Relaxed structures: Ca8Bi5S

In Ca8Bi5S, one Bi atom in 10 (site 1 of 2) was replaced by In or Pb. All runs used one cell of 28 atoms, in which the atoms and the lattice relaxed.

Ca8Bi5S (I-4), relaxed in LDA (SIESTA):
{"group": "I-4", "cell": {"a": 9.226, "c": 9.405}, "sites": [["Bi", "2a", 0, 0, 0], ["Bi", "8g", 0.124, 0.2503, 0.3767], ["Ca", "8g", 0.0677, 0.1942, 0.7036], ["Ca", "8g", 0.0774, 0.3265, 0.0516], ["S", "2d", 0, 0.5, 0.75]]}

In substituting for Bi (site 1 of 2) in Ca8Bi5S (I-4), 1 in 10, relaxed in r2SCAN (VASP):
{"group": "P-4", "cell": {"a": 9.479, "c": 9.713}, "sites": [["Bi", "1d", 0.5, 0.5, 0.5], ["Bi", "4h", 0.1292, 0.25, 0.3762], ["Bi", "4h", 0.2428, 0.6414, 0.1117], ["Ca", "4h", 0.0647, 0.1966, 0.6944], ["Ca", "4h", 0.0854, 0.3288, 0.0674], ["Ca", "4h", 0.1749, 0.5768, 0.4383], ["Ca", "4h", 0.2957, 0.5596, 0.7891], ["In", "1a", 0, 0, 0], ["S", "2g", 0, 0.5, 0.7215]]}

In substituting for Bi (site 1 of 2) in Ca8Bi5S (I-4), 1 in 10, relaxed in PBEsol (GPAW):
{"group": "P-4", "cell": {"a": 9.37, "c": 9.555}, "sites": [["Bi", "1d", 0.5, 0.5, 0.5], ["Bi", "4h", 0.1261, 0.2488, 0.3724], ["Bi", "4h", 0.2455, 0.6367, 0.1162], ["Ca", "4h", 0.067, 0.198, 0.6945], ["Ca", "4h", 0.0825, 0.3308, 0.058], ["Ca", "4h", 0.1743, 0.5759, 0.4413], ["Ca", "4h", 0.3001, 0.564, 0.7918], ["In", "1a", 0, 0, 0], ["S", "2g", 0, 0.5, 0.7313]]}

In substituting for Bi (site 1 of 2) in Ca8Bi5S (I-4), 1 in 10, relaxed in LDA (SIESTA):
{"group": "P-4", "cell": {"a": 9.255, "c": 9.367}, "sites": [["Bi", "1d", 0.5, 0.5, 0.5], ["Bi", "4h", 0.1245, 0.2488, 0.3691], ["Bi", "4h", 0.2468, 0.6343, 0.1201], ["Ca", "4h", 0.0692, 0.1963, 0.694], ["Ca", "4h", 0.0799, 0.3334, 0.0489], ["Ca", "4h", 0.1735, 0.5755, 0.4456], ["Ca", "4h", 0.3046, 0.5678, 0.7946], ["In", "1a", 0, 0, 0], ["S", "2g", 0, 0.5, 0.743]]}

Pb substituting for Bi (site 1 of 2) in Ca8Bi5S (I-4), 1 in 10, relaxed in r2SCAN (VASP):
{"group": "P-4", "cell": {"a": 9.472, "c": 9.685}, "sites": [["Bi", "1d", 0.5, 0.5, 0.5], ["Bi", "4h", 0.1286, 0.2508, 0.3772], ["Bi", "4h", 0.2454, 0.6349, 0.1152], ["Ca", "4h", 0.0643, 0.1968, 0.6983], ["Ca", "4h", 0.0828, 0.3261, 0.0631], ["Ca", "4h", 0.1751, 0.5776, 0.4393], ["Ca", "4h", 0.2987, 0.5616, 0.7915], ["Pb", "1a", 0, 0, 0], ["S", "2g", 0, 0.5, 0.7319]]}

Pb substituting for Bi (site 1 of 2) in Ca8Bi5S (I-4), 1 in 10, relaxed in PBEsol (GPAW):
{"group": "P-4", "cell": {"a": 9.36, "c": 9.555}, "sites": [["Bi", "1d", 0.5, 0.5, 0.5], ["Bi", "4h", 0.1261, 0.2502, 0.3752], ["Bi", "4h", 0.2471, 0.6315, 0.1184], ["Ca", "4h", 0.0661, 0.197, 0.699], ["Ca", "4h", 0.0808, 0.3279, 0.0567], ["Ca", "4h", 0.1744, 0.5773, 0.4424], ["Ca", "4h", 0.3011, 0.5645, 0.7933], ["Pb", "1a", 0, 0, 0], ["S", "2g", 0, 0.5, 0.7395]]}

Pb substituting for Bi (site 1 of 2) in Ca8Bi5S (I-4), 1 in 10, relaxed in LDA (SIESTA):
{"group": "P-4", "cell": {"a": 9.246, "c": 9.382}, "sites": [["Bi", "1d", 0.5, 0.5, 0.5], ["Bi", "4h", 0.1249, 0.25, 0.3727], ["Bi", "4h", 0.2479, 0.6297, 0.1217], ["Ca", "4h", 0.0683, 0.195, 0.6985], ["Ca", "4h", 0.079, 0.3301, 0.05], ["Ca", "4h", 0.1731, 0.5767, 0.4471], ["Ca", "4h", 0.3044, 0.5674, 0.7953], ["Pb", "1a", 0, 0, 0], ["S", "2g", 0, 0.5, 0.7456]]}
